Relaxed structures: TiIrSi2

Films of TiIrSi2 with (010) faces were cut to different thicknesses. Each has the bulk's composition, and bare surfaces. Indices refer to the conventional cell of the ordered crystal (P21/m). The in-plane lattice was held at the bulk's, and all atoms relaxed.

The (010) surface of TiIrSi2 (P21/m), 4.0 Å film, relaxed in PBEsol (VASP):
8
Lattice="6.1074 0.0002 0 -0.7661 4.5788 0 0 0 14.9956" pbc="T T F"
Si 5.831 1.078 6.186
Si 3.245 0.608 6.404
Ir 0.517 3.624 6.592
Ti 3.962 3.05 6.904
Ti 1.379 1.529 8.091
Ir 4.824 0.955 8.403
Si 2.097 3.971 8.592
Si -0.489 3.501 8.81

The (010) surface of TiIrSi2 (P21/m), 6.0 Å film, relaxed in PBEsol (VASP):
12
Lattice="6.1074 0.0002 0 -0.7661 4.5788 0 0 0 16.9913" pbc="T T F"
Si 3.176 0.685 6.33
Si -0.098 1.168 6.412
Ir 0.596 3.647 6.621
Ti 3.865 3.062 6.67
Ir 4.639 0.952 8.496
Ti 1.622 1.493 8.496
Si 5.433 3.628 8.496
Si 2.119 3.885 8.496
Ti 3.865 3.062 10.322
Ir 0.596 3.647 10.37
Si -0.098 1.168 10.579
Si 3.176 0.685 10.661

The (010) surface of TiIrSi2 (P21/m), 8.0 Å film, relaxed in PBEsol (VASP):
16
Lattice="6.1074 0.0002 0 -0.7661 4.5788 0 0 0 18.9869" pbc="T T F"
Si 3.107 0.696 6.301
Si -0.062 1.181 6.42
Ti 3.887 3.076 6.707
Ir 0.512 3.644 6.656
Si 2.087 3.866 8.429
Ir 4.614 0.919 8.463
Ti 1.65 1.485 8.536
Si 5.439 3.44 8.637
Si -0.098 1.139 10.35
Ti 3.691 3.094 10.451
Ir 0.727 3.66 10.524
Si 3.255 0.713 10.558
Ir 4.829 0.935 12.331
Ti 1.454 1.503 12.28
Si 5.403 3.398 12.567
Si 2.234 3.883 12.686
